Relaxed structures: PdTeSe

In PdTeSe, one Te atom in 9 was replaced by S or Br. All runs used one cell of 27 atoms, in which the atoms and the lattice relaxed.

S substituting for Te in PdTeSe (P3m1), 1 in 9, relaxed in PBEsol (VASP):
{"group": "R3m", "cell": {"a": 11.615, "c": 14.624}, "sites": [["Pd", "9b", 0.2127, 0.1064, 0.0028], ["Pd", "9b", 0.2218, 0.4436, 0.3349], ["Pd", "9b", 0.2221, 0.4442, 0.004], ["S", "3a", 0, 0, 0.9286], ["Se", "9b", 0.1022, 0.5511, 0.4171], ["Se", "9b", 0.107, 0.5535, 0.7594], ["Se", "9b", 0.1086, 0.5543, 0.089], ["Te", "3a", 0, 0, 0.2416], ["Te", "3a", 0, 0, 0.5741], ["Te", "18c", 0.0009, 0.3306, 0.9056]]}

Br substituting for Te in PdTeSe (P3m1), 1 in 9, relaxed in PBEsol (VASP):
{"group": "R3m", "cell": {"a": 11.687, "c": 14.627}, "sites": [["Br", "3a", 0, 0, 0.9107], ["Pd", "9b", 0.2214, 0.1107, 0.3372], ["Pd", "9b", 0.222, 0.111, 0.0042], ["Pd", "9b", 0.2222, 0.1111, 0.6699], ["Se", "9b", 0.1046, 0.5523, 0.4178], ["Se", "9b", 0.1076, 0.5538, 0.758], ["Se", "9b", 0.1104, 0.5552, 0.0891], ["Te", "3a", 0, 0, 0.2401], ["Te", "3a", 0, 0, 0.5738], ["Te", "18c", 0.0003, 0.3341, 0.5745]]}

Br substituting for Te in PdTeSe (P3m1), 1 in 9, relaxed in r2SCAN (VASP):
{"group": "R3m", "cell": {"a": 11.75, "c": 15.239}, "sites": [["Br", "3a", 0, 0, 0.9128], ["Pd", "9b", 0.2215, 0.1107, 0.3365], ["Pd", "9b", 0.2215, 0.443, 0.6716], ["Pd", "9b", 0.222, 0.111, 0.6684], ["Se", "9b", 0.1062, 0.5531, 0.4146], ["Se", "9b", 0.1073, 0.5536, 0.7571], ["Se", "9b", 0.111, 0.222, 0.4198], ["Te", "3a", 0, 0, 0.2424], ["Te", "3a", 0, 0, 0.5743], ["Te", "18c", 0.0004, 0.3327, 0.9111]]}
